WMoS3Te (Pm)

The starting structure is that of MoS2 (R3m), with 1/2 of the Mo replaced by W and 1/4 of the S replaced by Te in one ordered arrangement.

Method
VASP relaxed the cell in r2SCAN+D3(BJ), with PBE PAW potentials (S, Mo_sv, Te, W_sv), a 450 eV cutoff, Gaussian smearing of 0.02 eV. That geometry also served for the hybrid PBE0@PBE (GPAW). A copy was also relaxed with rev-vdW-DF2 (VASP).

Computing times, on virtual CPUs of a shared Intel Xeon server
Method | k-points | One run
r2SCAN+D3(BJ) (VASP) | 5×8×4 | not given
r2SCAN+D3(BJ) (GPAW) | 5×8×4 | 2.2 min on 8 CPUs
rev-vdW-DF2 (VASP) | 5×8×4 | not given
r2SCAN+rVV10 (VASP) | 5×8×4 | not given
PBE0@PBE (GPAW) | 3×5×2 | 54 s on 2 CPUs
One run is the wall time to compute the 6-atom cell from scratch, at fixed geometry with those k-points, plus any analysis of its bands, orbitals and charges, which differs between methods.

Spin-orbit coupling is left out of the properties listed below, though the crystal holds Te and W. The formation energy's elemental references include the S8 molecule.

Structure
The crystal is monoclinic (Pm). Its primitive cell in extended XYZ format, in Å:
6
Lattice="5.6106 0 0.025 0 3.2644 0 -1.841 0 6.5381" pbc="T T T"
S 1.9 0 5.003
S -0.901 1.632 4.928
S 0.931 1.632 1.469
Mo -1.804 0 6.475
Te 3.741 0 1.877
W 0.925 1.632 6.48

Properties
Property | r2SCAN+D3(BJ) | PBE0@PBE | rev-vdW-DF2
Band gap (eV) | 1.01 | 2.01 | 0.86
Formation energy (eV/atom) | −0.783 | n/a | −0.764
Volume per atom (Å³) | 19.98 | n/a | 19.99
Bulk modulus (GPa) | n/a | n/a | 50
Harmonic-mean hole mass (m_e) | 0.89 | n/a | 0.97
Shear modulus (GPa) | n/a | n/a | 34

In r2SCAN+D3(BJ) the gap is indirect; the valence edge is mainly Mo d and W d; the conduction edge is mainly Mo d and W d.

Stability
At 0 K, rev-vdW-DF2 finds no imaginary vibration at the zone centre.